Relaxed structures: HfVO4

Biaxial strain was applied to HfVO4 in the (001) plane. Positive strain is tensile. The atoms and the rest of the lattice relaxed, so that the only stress is the imposed one.

HfVO4 (P-421m), spin-polarized, relaxed in PBEsol (GPAW):
{"group": "P-42_1m", "cell": {"a": 4.683, "c": 6.091}, "sites": [["Hf", "2c", 0, 0.5, 0.1278], ["O", "4e", 0.1906, 0.6906, 0.8595], ["O", "4e", 0.2031, 0.7031, 0.3946], ["V", "2c", 0, 0.5, 0.6139]]}

HfVO4 (P-421m), -2% biaxial strain in the (001) plane, spin-polarized, relaxed in PBEsol (GPAW):
{"group": "P-42_1m", "cell": {"a": 4.59, "c": 6.181}, "sites": [["Hf", "2c", 0, 0.5, 0.1288], ["O", "4e", 0.189, 0.689, 0.8596], ["O", "4e", 0.2033, 0.7033, 0.3945], ["V", "2c", 0, 0.5, 0.6141]]}

HfVO4 (P-421m), -1% biaxial strain in the (001) plane, spin-polarized, relaxed in PBEsol (GPAW):
{"group": "P-42_1m", "cell": {"a": 4.636, "c": 6.134}, "sites": [["Hf", "2c", 0, 0.5, 0.1284], ["O", "4e", 0.1899, 0.6899, 0.8596], ["O", "4e", 0.2033, 0.7033, 0.3945], ["V", "2c", 0, 0.5, 0.6141]]}

HfVO4 (P-421m), +1% biaxial strain in the (001) plane, spin-polarized, relaxed in PBEsol (GPAW):
{"group": "P-42_1m", "cell": {"a": 4.73, "c": 6.052}, "sites": [["Hf", "2c", 0, 0.5, 0.1272], ["O", "4e", 0.1912, 0.6912, 0.8596], ["O", "4e", 0.2027, 0.7027, 0.3946], ["V", "2c", 0, 0.5, 0.6138]]}

HfVO4 (P-421m), +2% biaxial strain in the (001) plane, spin-polarized, relaxed in PBEsol (GPAW):
{"group": "P-42_1m", "cell": {"a": 4.777, "c": 6.016}, "sites": [["Hf", "2c", 0, 0.5, 0.1266], ["O", "4e", 0.1917, 0.6917, 0.8596], ["O", "4e", 0.202, 0.702, 0.3947], ["V", "2c", 0, 0.5, 0.6137]]}

HfVO4 (P-421m), +2% biaxial strain in the (001) plane, other dimensions held, spin-polarized, relaxed in PBEsol (GPAW):
{"group": "P-42_1m", "cell": {"a": 4.777, "c": 6.092}, "sites": [["Hf", "2c", 0, 0.5, 0.1258], ["O", "4e", 0.1911, 0.6911, 0.8599], ["O", "4e", 0.2007, 0.7007, 0.3947], ["V", "2c", 0, 0.5, 0.6126]]}
